Relaxed structures: CoS

In CoS at 2 GPa, every Co atom was replaced by Mn or Fe. Each began in the structure of CoS, and the atoms and the lattice relaxed at 2 GPa within its symmetry.

MnS (P63/mmc), at 2 GPa, spin-polarized, relaxed in PBEsol (VASP):
{"group": "P6_3/mmc", "cell": {"a": 3.156, "c": 5.672}, "sites": [["Mn", "2a", 0, 0, 0], ["S", "2c", "1/3", "2/3", 0.25]]}

FeS (P63/mmc), at 2 GPa, relaxed in PBEsol (VASP) (doubtful):
{"group": "P6_3/mmc", "cell": {"a": 3.276, "c": 5.007}, "sites": [["Fe", "2a", 0, 0, 0], ["S", "2c", "1/3", "2/3", 0.25]]}
